Relaxed structures from a DFT study of Ga on In's site in In2O3 (Ia-3)

They can include metastable forms and reference structures, such as a clean host or a free molecule. Learned potentials proposed many of the starting structures, and made any amorphous part.

A periodic cell (GaIn31O48, charge +2), relaxed in DD-RSH-CAM:
80
Lattice="0 0 -10.1568 0 10.1568 0 10.1568 0 0" pbc="T T T"
In 0.031 5.067 -10.155
In 5.142 5.05 -10.15
In 5.109 0.016 -10.139
In 7.623 2.205 -10.103
In 2.575 2.889 -10.125
In 7.654 7.318 -10.146
In 2.749 7.856 -9.981
Ga 0.111 0.081 -9.847
O 3.721 1.343 -9.182
O 6.528 3.728 -9.163
O 1.449 6.451 -9.17
O 8.813 8.845 -9.152
O 9.283 1.363 -8.927
O 1.377 9.226 -8.924
O 0.987 3.677 -8.795
O 8.831 6.042 -8.778
O 6.074 6.506 -8.806
O 6.48 0.978 -8.727
O 3.756 4.107 -8.728
O 4.166 8.769 -8.733
In 10.154 7.589 -7.962
In 5.099 2.546 -7.934
In 2.909 0.02 -7.609
In 2.221 5.062 -7.581
In 7.294 5.083 -7.615
In 7.967 10.111 -7.603
In 0.026 2.542 -7.273
In 5.087 7.582 -7.227
O 1.348 0.931 -6.506
O 8.828 4.094 -6.508
O 3.735 6.052 -6.464
O 6.412 9.163 -6.49
O 4.109 1.408 -6.417
O 6.069 3.656 -6.421
O 0.988 6.498 -6.418
O 9.229 8.728 -6.43
O 8.76 1.347 -6.115
O 6.494 6.392 -6.051
O 1.431 3.71 -6.047
O 3.598 8.806 -6.018
In 10.15 0.006 -5.068
In 2.571 2.199 -5.084
In 7.63 2.871 -5.095
In 0.012 5.057 -5.084
In 5.086 5.054 -5.072
In 7.593 7.924 -5.129
In 5.057 10.139 -5.079
In 2.533 7.266 -5.019
O 6.493 1.329 -4.132
O 3.678 3.717 -4.096
O 8.703 6.377 -4.13
O 1.378 8.808 -3.85
O 8.723 9.148 -3.797
O 1.013 1.434 -3.744
O 9.206 3.642 -3.73
O 6.445 4.086 -3.663
O 1.333 6.049 -3.657
O 4.103 6.459 -3.707
O 5.985 8.698 -3.741
O 3.767 0.977 -3.618
In 10.02 7.608 -2.979
In 5.124 2.543 -2.881
In 7.199 10.088 -2.627
In 2.206 0.127 -2.495
In 7.98 5.041 -2.547
In 2.899 5.053 -2.545
In 0.08 2.562 -2.205
In 5.084 7.563 -2.194
O 8.987 0.734 -1.719
O 1.385 4.1 -1.395
O 6.509 6.049 -1.398
O 9.284 6.536 -1.352
O 9.797 9.733 -1.438
O 6.186 1.396 -1.349
O 4.143 3.633 -1.335
O 3.537 9.137 -1.332
O 8.781 3.629 -0.989
O 6.426 8.8 -0.977
O 3.731 6.389 -0.949
O 1.386 1.321 -0.85

A periodic cell (GaIn31O48), relaxed in DD-RSH-CAM:
80
Lattice="0 0 -10.1568 0 10.1568 0 10.1568 0 0" pbc="T T T"
In 7.653 2.153 -10.143
In 2.519 2.868 -10.143
O 8.822 8.864 -9.291
O 3.685 1.355 -9.192
O 6.51 3.721 -9.187
O 1.415 6.455 -9.194
O 9.288 1.334 -8.867
O 0.965 3.686 -8.804
O 8.808 6.08 -8.751
O 6.056 6.506 -8.819
O 4.075 8.749 -8.811
O 1.29 9.29 -8.827
O 6.453 0.965 -8.744
O 3.729 4.108 -8.741
In 5.089 2.542 -7.966
In 0.014 7.654 -8.006
In 8.003 10.141 -7.656
In 2.866 0.015 -7.639
In 2.191 5.089 -7.618
In 7.276 5.086 -7.625
In 0.014 2.521 -7.291
In 5.069 7.622 -7.28
O 1.355 0.967 -6.473
O 8.816 4.099 -6.509
O 3.728 6.055 -6.493
O 9.19 8.741 -6.456
O 6.434 9.184 -6.513
O 4.107 1.418 -6.43
O 6.054 3.666 -6.429
O 0.971 6.51 -6.438
O 8.748 1.347 -6.082
O 1.417 3.729 -6.05
O 6.489 6.426 -6.058
O 3.65 8.816 -6.06
In 5.077 0 -5.081
In 2.541 2.193 -5.069
In 7.621 2.88 -5.089
In 5.077 5.078 -5.081
In 10.155 5.078 -5.081
In 2.532 7.277 -5.073
In 7.613 7.963 -5.093
In -0.001 10.156 -5.081
O 6.505 1.34 -4.101
O 3.665 3.73 -4.103
O 8.737 6.426 -4.111
O 1.407 8.809 -4.08
O 0.964 1.415 -3.704
O 9.182 3.645 -3.724
O 6.425 4.1 -3.668
O 1.339 6.057 -3.653
O 4.1 6.49 -3.733
O 6.047 8.738 -3.733
O 8.8 9.19 -3.689
O 3.72 0.972 -3.648
In 5.085 2.534 -2.882
In 10.14 7.635 -2.871
In 2.151 0.014 -2.506
In 2.878 5.07 -2.537
In 7.963 5.067 -2.545
In 7.288 10.14 -2.523
In 10.14 2.503 -2.155
In 5.066 7.614 -2.196
O 6.079 1.407 -1.35
O 1.347 4.076 -1.41
O 6.425 6.048 -1.42
O 9.19 6.47 -1.358
O 3.703 9.191 -1.418
O 8.863 0.868 -1.336
O 4.098 3.65 -1.342
O 0.869 8.821 -1.297
O 8.74 3.703 -0.968
O 3.644 6.435 -0.975
O 6.47 8.8 -0.969
O 1.333 1.291 -0.869
Ga 0.001 0.002 -0.001
In 5.077 -0.001 -0.003
In 5.077 5.078 -0.002
In 10.155 5.078 -0.002
In 7.635 7.288 -0.018
In 2.502 8.004 -0.019

A periodic cell (GaIn31O48, charge +1, net moment 1 μB), relaxed in HSE06:
80
Lattice="0 0 -10.1568 0 10.1568 0 10.1568 0 0" pbc="T T T"
In 7.635 2.167 -10.154
In 2.521 2.871 -10.149
O 8.817 8.854 -9.289
O 3.683 1.352 -9.191
O 6.514 3.726 -9.193
O 1.404 6.534 -9.18
O 9.276 1.342 -8.887
O 0.964 3.71 -8.808
O 8.795 6.054 -8.759
O 6.037 6.516 -8.829
O 3.985 8.73 -8.825
O 6.439 0.954 -8.749
O 3.726 4.114 -8.744
O 1.183 9.464 -8.698
In 5.096 2.554 -7.974
In 10.095 7.585 -7.97
In 7.991 10.137 -7.66
In 2.967 0.045 -7.588
In 2.199 5.089 -7.606
In 7.267 5.077 -7.621
In 0.007 2.523 -7.305
In 5.064 7.608 -7.28
O 1.354 0.921 -6.519
O 8.82 4.1 -6.518
O 3.727 6.056 -6.494
O 9.191 8.73 -6.45
O 6.425 9.177 -6.529
O 4.133 1.437 -6.411
O 6.056 3.657 -6.431
O 0.963 6.495 -6.43
O 8.758 1.335 -6.092
O 1.42 3.702 -6.058
O 6.498 6.418 -6.063
O 3.662 8.819 -6.04
In 2.545 2.191 -5.064
In 7.629 2.872 -5.096
In 0.002 5.065 -5.078
In 5.085 5.073 -5.085
In 2.535 7.276 -5.063
In 7.617 7.949 -5.092
In 0.001 10.148 -5.076
In 5.099 10.152 -5.066
O 6.523 1.33 -4.109
O 3.665 3.728 -4.116
O 8.742 6.42 -4.111
O 1.417 8.807 -4.029
O 0.969 1.414 -3.724
O 9.192 3.636 -3.736
O 6.426 4.095 -3.67
O 4.109 6.489 -3.746
O 6.066 8.727 -3.74
O 8.818 9.18 -3.671
O 3.731 0.967 -3.644
O 1.343 6.049 -3.65
In 5.093 2.531 -2.887
In 10.148 7.627 -2.86
In 2.885 5.045 -2.56
In 7.964 5.062 -2.558
In 2.169 0.035 -2.489
In 7.285 10.138 -2.535
In 10.147 2.519 -2.175
In 5.097 7.592 -2.224
O 8.854 0.867 -1.361
O 6.077 1.407 -1.353
O 1.346 4.093 -1.414
O 6.439 6.041 -1.428
O 9.201 6.486 -1.356
O 3.719 9.17 -1.443
O 4.104 3.63 -1.344
O 0.896 8.829 -1.176
O 8.737 3.704 -0.977
O 3.668 6.39 -1.003
O 6.467 8.801 -0.969
O 1.323 1.308 -0.883
Ga 10.067 0.049 -0.06
In 2.569 7.917 -0.091
In 5.069 0.002 -0.02
In 5.092 5.057 -0.015
In 10.152 5.078 -0.017
In 7.623 7.289 -0.023

A periodic cell (GaIn31O48, charge +1, net moment 1 μB), relaxed in HSE06:
80
Lattice="0 0 -10.1568 0 10.1568 0 10.1568 0 0" pbc="T T T"
In 5.077 0.015 -10.155
Ga 10.098 0.043 -10.067
In 7.638 2.18 -10.14
In 2.538 2.858 -10.147
In 2.56 7.982 -10.108
O 8.805 8.887 -9.269
O 3.667 1.354 -9.198
O 6.52 3.739 -9.188
O 1.428 6.45 -9.193
O 9.274 1.368 -8.851
O 0.98 3.668 -8.818
O 8.822 6.087 -8.759
O 6.057 6.522 -8.823
O 4.095 8.761 -8.799
O 1.289 9.286 -8.816
O 6.444 0.978 -8.735
O 3.739 4.111 -8.741
In 5.093 2.554 -7.961
In 0.015 7.654 -7.988
In 2.866 0.02 -7.624
In 7.982 -0.001 -7.633
In 2.209 5.089 -7.615
In 7.285 5.096 -7.627
In 0.016 2.535 -7.284
In 5.078 7.624 -7.271
O 1.352 0.97 -6.472
O 8.826 4.11 -6.52
O 3.742 6.059 -6.5
O 6.426 9.192 -6.514
O 4.113 1.428 -6.434
O 6.061 3.668 -6.424
O 0.978 6.522 -6.425
O 9.195 8.743 -6.439
O 8.745 1.351 -6.077
O 1.432 3.738 -6.061
O 6.502 6.427 -6.057
O 3.641 8.827 -6.044
In 5.094 0.013 -5.09
In 10.152 0.016 -5.08
In 2.559 2.216 -5.087
In 7.622 2.885 -5.093
In 0.007 5.066 -5.094
In 5.085 5.083 -5.082
In 2.55 7.274 -5.071
In 7.601 7.969 -5.096
O 6.523 1.343 -4.101
O 3.666 3.742 -4.105
O 8.722 6.412 -4.123
O 1.422 8.815 -4.025
O 3.753 0.99 -3.66
O 0.98 1.428 -3.713
O 9.19 3.642 -3.732
O 6.428 4.114 -3.662
O 1.338 6.042 -3.652
O 4.103 6.496 -3.73
O 6.046 8.742 -3.729
O 8.808 9.194 -3.681
In 10.119 7.604 -2.961
In 5.105 2.552 -2.883
In 2.221 0.051 -2.568
In 2.881 5.061 -2.534
In 7.967 5.068 -2.549
In 7.285 10.151 -2.52
In 10.119 2.485 -2.174
In 5.071 7.611 -2.199
O 1.349 4.014 -1.417
O 6.462 6.062 -1.419
O 3.649 9.178 -1.412
O 8.855 0.883 -1.319
O 6.071 1.419 -1.344
O 4.111 3.651 -1.338
O 9.261 6.548 -1.345
O 0.759 8.8 -1.223
O 8.742 3.734 -0.973
O 3.654 6.429 -0.967
O 6.455 8.813 -0.965
O 1.335 1.166 -0.887
In 0.013 5.074 0
In 5.093 5.082 -0.001
In 7.634 7.31 -0.005

A periodic cell (GaIn31O48, charge +1, net moment 1 μB), relaxed in DD-RSH-CAM:
80
Lattice="0 0 -10.1568 0 10.1568 0 10.1568 0 0" pbc="T T T"
In 7.634 2.163 -10.155
In 2.52 2.874 -10.147
O 8.822 8.847 -9.286
O 3.689 1.355 -9.184
O 6.506 3.72 -9.192
O 1.396 6.547 -9.179
O 9.277 1.332 -8.886
O 6.443 0.956 -8.757
O 0.965 3.718 -8.805
O 8.787 6.051 -8.768
O 6.035 6.509 -8.825
O 3.962 8.74 -8.82
O 3.722 4.112 -8.749
O 1.17 9.479 -8.688
In 5.098 2.556 -7.974
In 10.078 7.567 -7.967
In 7.991 10.139 -7.662
In 2.977 0.059 -7.569
In 2.197 5.087 -7.606
In 7.263 5.075 -7.621
In 0.014 2.523 -7.3
In 5.063 7.61 -7.279
O 1.367 0.929 -6.502
O 8.815 4.099 -6.513
O 3.722 6.059 -6.49
O 9.192 8.736 -6.458
O 6.43 9.176 -6.522
O 4.14 1.438 -6.407
O 6.059 3.665 -6.436
O 0.965 6.487 -6.434
O 8.765 1.339 -6.098
O 1.417 3.702 -6.056
O 6.49 6.423 -6.066
O 3.673 8.816 -6.039
In 2.545 2.192 -5.059
In 7.63 2.873 -5.098
In 0.001 5.063 -5.079
In 5.085 5.072 -5.085
In 2.537 7.273 -5.06
In 7.617 7.952 -5.094
In 0.005 10.152 -5.077
In 5.102 10.152 -5.062
O 6.519 1.334 -4.107
O 3.673 3.724 -4.111
O 8.746 6.424 -4.111
O 1.409 8.8 -4.031
O 0.971 1.41 -3.715
O 9.189 3.644 -3.733
O 6.433 4.094 -3.678
O 1.348 6.047 -3.658
O 4.111 6.482 -3.742
O 6.069 8.733 -3.735
O 8.815 9.179 -3.681
O 3.729 0.971 -3.648
In 5.096 2.532 -2.889
In 10.148 7.626 -2.863
In 2.888 5.045 -2.561
In 7.967 5.062 -2.558
In 2.165 0.03 -2.493
In 7.284 10.136 -2.536
In 10.148 2.52 -2.175
In 5.098 7.592 -2.225
O 8.848 0.869 -1.358
O 6.078 1.398 -1.357
O 1.351 4.091 -1.408
O 6.444 6.042 -1.423
O 9.2 6.48 -1.36
O 3.716 9.169 -1.438
O 4.103 3.634 -1.349
O 0.904 8.837 -1.177
O 8.743 3.698 -0.979
O 3.68 6.39 -1.01
O 6.462 8.796 -0.971
O 1.317 1.313 -0.89
Ga 10.06 0.05 -0.071
In 2.573 7.905 -0.109
In 5.069 0.001 -0.02
In 5.092 5.055 -0.015
In 10.152 5.077 -0.019
In 7.622 7.285 -0.025

A periodic cell (GaIn31O48, charge +1, net moment 1 μB), relaxed in DD-RSH-CAM:
80
Lattice="0 0 -10.1568 0 10.1568 0 10.1568 0 0" pbc="T T T"
In 5.08 0.018 -10.151
Ga 10.106 0.07 -10.059
In 7.636 2.173 -10.149
In 2.53 2.864 -10.146
In 2.588 7.967 -10.081
O 8.823 8.884 -9.275
O 3.677 1.36 -9.201
O 6.514 3.731 -9.19
O 1.421 6.457 -9.19
O 9.286 1.36 -8.846
O 0.977 3.68 -8.814
O 8.816 6.094 -8.764
O 6.058 6.511 -8.816
O 4.105 8.768 -8.787
O 1.307 9.284 -8.825
O 6.458 0.979 -8.743
O 3.732 4.11 -8.747
In 5.095 2.559 -7.967
In 0.016 7.657 -7.991
In 2.871 0.025 -7.623
In 7.992 0 -7.634
In 2.206 5.093 -7.617
In 7.282 5.096 -7.629
In 0.021 2.537 -7.282
In 5.081 7.621 -7.264
O 1.36 0.97 -6.461
O 8.822 4.108 -6.517
O 3.734 6.066 -6.491
O 6.437 9.19 -6.508
O 4.115 1.422 -6.444
O 6.063 3.676 -6.431
O 0.983 6.523 -6.429
O 9.201 8.757 -6.444
O 8.757 1.358 -6.079
O 1.424 3.737 -6.068
O 6.493 6.435 -6.058
O 3.646 8.825 -6.038
In 5.102 0.015 -5.095
In 10.153 0.022 -5.069
In 2.566 2.225 -5.099
In 7.625 2.889 -5.094
In 0.004 5.064 -5.1
In 5.084 5.085 -5.085
In 2.548 7.278 -5.061
In 7.601 7.973 -5.098
O 6.522 1.348 -4.104
O 3.674 3.743 -4.109
O 8.72 6.41 -4.138
O 1.417 8.822 -3.967
O 3.768 1.011 -3.68
O 0.989 1.438 -3.716
O 9.187 3.649 -3.728
O 6.433 4.113 -3.673
O 1.341 6.041 -3.67
O 4.099 6.489 -3.723
O 6.044 8.75 -3.723
O 8.802 9.185 -3.688
In 10.1 7.573 -2.973
In 5.114 2.562 -2.888
In 2.253 0.107 -2.576
In 2.883 5.061 -2.536
In 7.966 5.061 -2.545
In 7.283 10.148 -2.521
In 10.126 2.492 -2.167
In 5.069 7.605 -2.198
O 6.065 1.406 -1.352
O 1.355 4.03 -1.41
O 6.455 6.057 -1.415
O 9.229 6.504 -1.364
O 3.611 9.18 -1.397
O 8.846 0.886 -1.318
O 4.107 3.656 -1.348
O 0.687 8.696 -1.176
O 8.748 3.715 -0.972
O 3.669 6.434 -0.965
O 6.44 8.805 -0.966
O 1.323 1.176 -0.903
In 0.005 5.075 -0.003
In 5.093 5.077 -0.002
In 7.633 7.3 -0.011
